Relaxed structures: Mg2HfZrN4

In Mg2HfZrN4, every Mg atom was replaced by Zn or Cd. Each began in the structure of Mg2HfZrN4, and the atoms and the lattice relaxed within its symmetry.

Mg2HfZrN4 (P2/m), relaxed in PBEsol (our DFT code):
{"group": "P2/m", "cell": {"a": 5.424, "b": 3.186, "c": 5.518, "beta": 109.82}, "sites": [["Hf", "1e", 0.5, 0.5, 0], ["Mg", "1a", 0, 0, 0], ["Mg", "1f", 0, 0.5, 0.5], ["N", "2m", 0.2627, 0, 0.756], ["N", "2n", 0.2626, 0.5, 0.2525], ["Zr", "1g", 0.5, 0, 0.5]]}

Mg2HfZrN4 (P2/m), relaxed in LDA+U (VASP):
{"group": "P2/m", "cell": {"a": 5.369, "b": 3.162, "c": 5.476, "beta": 109.88}, "sites": [["Hf", "1e", 0.5, 0.5, 0], ["Mg", "1a", 0, 0, 0], ["Mg", "1f", 0, 0.5, 0.5], ["N", "2m", 0.2619, 0, 0.7563], ["N", "2n", 0.2613, 0.5, 0.2514], ["Zr", "1g", 0.5, 0, 0.5]]}

Mg2HfZrN4 (P2/m), relaxed in HISS+SOC (our DFT code):
{"group": "P2/m", "cell": {"a": 5.426, "b": 3.184, "c": 5.517, "beta": 109.84}, "sites": [["Hf", "1e", 0.5, 0.5, 0], ["Mg", "1a", 0, 0, 0], ["Mg", "1f", 0, 0.5, 0.5], ["N", "2m", 0.2639, 0, 0.7559], ["N", "2n", 0.264, 0.5, 0.2532], ["Zr", "1g", 0.5, 0, 0.5]]}

Zn2HfZrN4 (P2/m), unstable to distortion according to a learned potential, relaxed in LDA+U (VASP):
{"group": "P2/m", "cell": {"a": 5.153, "b": 3.153, "c": 5.462, "beta": 110.71}, "sites": [["Hf", "1e", 0.5, 0.5, 0], ["N", "2m", 0.2537, 0, 0.7536], ["N", "2n", 0.2535, 0.5, 0.2486], ["Zn", "1a", 0, 0, 0], ["Zn", "1f", 0, 0.5, 0.5], ["Zr", "1g", 0.5, 0, 0.5]]}

Zn2HfZrN4 (P2/m), unstable to distortion according to a learned potential, relaxed in r2SCAN (our DFT code):
{"group": "P2/m", "cell": {"a": 5.329, "b": 3.223, "c": 5.577, "beta": 110.28}, "sites": [["Hf", "1e", 0.5, 0.5, 0], ["N", "2m", 0.2631, 0, 0.7569], ["N", "2n", 0.2633, 0.5, 0.2529], ["Zn", "1a", 0, 0, 0], ["Zn", "1f", 0, 0.5, 0.5], ["Zr", "1g", 0.5, 0, 0.5]]}

Zn2HfZrN4 (P2/m), unstable to distortion according to a learned potential, relaxed in HSE06 (our DFT code):
{"group": "P2/m", "cell": {"a": 5.354, "b": 3.212, "c": 5.577, "beta": 110.65}, "sites": [["Hf", "1e", 0.5, 0.5, 0], ["N", "2m", 0.2644, 0, 0.7549], ["N", "2n", 0.265, 0.5, 0.2525], ["Zn", "1a", 0, 0, 0], ["Zn", "1f", 0, 0.5, 0.5], ["Zr", "1g", 0.5, 0, 0.5]]}

Zn2HfZrN4 (P2/m), unstable to distortion according to a learned potential, relaxed in HISS+SOC (our DFT code):
{"group": "P2/m", "cell": {"a": 5.347, "b": 3.197, "c": 5.561, "beta": 110.87}, "sites": [["Hf", "1e", 0.5, 0.5, 0], ["N", "2m", 0.2642, 0, 0.754], ["N", "2n", 0.2648, 0.5, 0.2514], ["Zn", "1a", 0, 0, 0], ["Zn", "1f", 0, 0.5, 0.5], ["Zr", "1g", 0.5, 0, 0.5]]}

Cd2HfZrN4 (P2/m), relaxed in LDA+U (VASP):
{"group": "P2/m", "cell": {"a": 5.63, "b": 3.271, "c": 5.666, "beta": 109.61}, "sites": [["Cd", "1a", 0, 0, 0], ["Cd", "1f", 0, 0.5, 0.5], ["Hf", "1e", 0.5, 0.5, 0], ["N", "2m", 0.288, 0, 0.7652], ["N", "2n", 0.288, 0.5, 0.26], ["Zr", "1g", 0.5, 0, 0.5]]}

Cd2HfZrN4 (P2/m), relaxed in HSE06 (our DFT code):
{"group": "P2/m", "cell": {"a": 5.708, "b": 3.295, "c": 5.729, "beta": 109.45}, "sites": [["Cd", "1a", 0, 0, 0], ["Cd", "1e", 0.5, 0.5, 0], ["Hf", "1f", 0, 0.5, 0.5], ["N", "2m", 0.2361, 0, 0.7119], ["N", "2n", 0.2614, 0.5, 0.2887], ["Zr", "1g", 0.5, 0, 0.5]]}

Cd2HfZrN4 (P2/m), relaxed in HISS+SOC (our DFT code):
{"group": "P2/m", "cell": {"a": 5.686, "b": 3.281, "c": 5.71, "beta": 109.46}, "sites": [["Cd", "1a", 0, 0, 0], ["Cd", "1e", 0.5, 0.5, 0], ["Hf", "1f", 0, 0.5, 0.5], ["N", "2m", 0.2364, 0, 0.7127], ["N", "2n", 0.2609, 0.5, 0.2878], ["Zr", "1g", 0.5, 0, 0.5]]}

Cd2HfZrN4 (P2/m), relaxed in rev-vdW-DF2 (CP2K):
{"group": "P2/m", "cell": {"a": 5.741, "b": 3.314, "c": 5.752, "beta": 109.43}, "sites": [["Cd", "1a", 0, 0, 0], ["Cd", "1e", 0.5, 0.5, 0], ["Hf", "1f", 0, 0.5, 0.5], ["N", "2m", 0.2329, 0, 0.7091], ["N", "2n", 0.26, 0.5, 0.2908], ["Zr", "1g", 0.5, 0, 0.5]]}

Cd2HfZrN4 (P2/m), held on the lattice of Mg2HfZrN4, relaxed in PBEsol (our DFT code):
{"group": "P2/m", "cell": {"a": 5.424, "b": 3.186, "c": 5.518, "beta": 109.82}, "sites": [["Cd", "1a", 0, 0, 0], ["Cd", "1f", 0, 0.5, 0.5], ["Hf", "1e", 0.5, 0.5, 0], ["N", "2m", 0.2812, 0, 0.762], ["N", "2n", 0.2814, 0.5, 0.2588], ["Zr", "1g", 0.5, 0, 0.5]]}

Cd2HfZrN4 (P2/m), held on the lattice of Mg2HfZrN4, relaxed in LDA+U (VASP):
{"group": "P2/m", "cell": {"a": 5.369, "b": 3.162, "c": 5.476, "beta": 109.88}, "sites": [["Cd", "1a", 0, 0, 0], ["Cd", "1f", 0, 0.5, 0.5], ["Hf", "1e", 0.5, 0.5, 0], ["N", "2m", 0.2815, 0, 0.7627], ["N", "2n", 0.2813, 0.5, 0.2582], ["Zr", "1g", 0.5, 0, 0.5]]}

Cd2HfZrN4 (P2/m), held on the lattice of Mg2HfZrN4, relaxed in r2SCAN (our DFT code):
{"group": "P2/m", "cell": {"a": 5.445, "b": 3.197, "c": 5.538, "beta": 109.82}, "sites": [["Cd", "1a", 0, 0, 0], ["Cd", "1f", 0, 0.5, 0.5], ["Hf", "1e", 0.5, 0.5, 0], ["N", "2m", 0.2813, 0, 0.7623], ["N", "2n", 0.2814, 0.5, 0.2586], ["Zr", "1g", 0.5, 0, 0.5]]}

Cd2HfZrN4 (P2/m), held on the lattice of Mg2HfZrN4, relaxed in HSE06 (our DFT code):
{"group": "P2/m", "cell": {"a": 5.436, "b": 3.192, "c": 5.531, "beta": 109.84}, "sites": [["Cd", "1a", 0, 0, 0], ["Cd", "1f", 0, 0.5, 0.5], ["Hf", "1e", 0.5, 0.5, 0], ["N", "2m", 0.2814, 0, 0.7616], ["N", "2n", 0.2818, 0.5, 0.2594], ["Zr", "1g", 0.5, 0, 0.5]]}

Cd2HfZrN4 (P2/m), held on the lattice of Mg2HfZrN4, relaxed in HISS+SOC (our DFT code):
{"group": "P2/m", "cell": {"a": 5.426, "b": 3.184, "c": 5.517, "beta": 109.84}, "sites": [["Cd", "1a", 0, 0, 0], ["Cd", "1f", 0, 0.5, 0.5], ["Hf", "1e", 0.5, 0.5, 0], ["N", "2m", 0.2811, 0, 0.7616], ["N", "2n", 0.2815, 0.5, 0.2591], ["Zr", "1g", 0.5, 0, 0.5]]}
